Relaxed structures: Mo

Hydrostatic pressure was applied to Mo. The atoms and the lattice relaxed at each pressure.

Mo (Im-3m), at 5 GPa, relaxed in PBEsol (VASP):
{"group": "Im-3m", "cell": {"a": 3.113}, "sites": [["Mo", "2a", 0, 0, 0]]}

Mo (Im-3m), at 5 GPa, relaxed in r2SCAN+rVV10 (VASP):
{"group": "Im-3m", "cell": {"a": 3.129}, "sites": [["Mo", "2a", 0, 0, 0]]}

Mo (Im-3m), at 10 GPa, relaxed in PBEsol (VASP):
{"group": "Im-3m", "cell": {"a": 3.096}, "sites": [["Mo", "2a", 0, 0, 0]]}

Mo (Im-3m), at 10 GPa, relaxed in r2SCAN+rVV10 (VASP):
{"group": "Im-3m", "cell": {"a": 3.113}, "sites": [["Mo", "2a", 0, 0, 0]]}

Mo (Im-3m), at 20 GPa, relaxed in PBEsol (VASP):
{"group": "Im-3m", "cell": {"a": 3.066}, "sites": [["Mo", "2a", 0, 0, 0]]}

Mo (Im-3m), at 20 GPa, relaxed in LDA (Quantum ESPRESSO):
{"group": "Im-3m", "cell": {"a": 3.05}, "sites": [["Mo", "2a", 0, 0, 0]]}

Mo (Im-3m), at 20 GPa, relaxed in r2SCAN+rVV10 (VASP):
{"group": "Im-3m", "cell": {"a": 3.082}, "sites": [["Mo", "2a", 0, 0, 0]]}
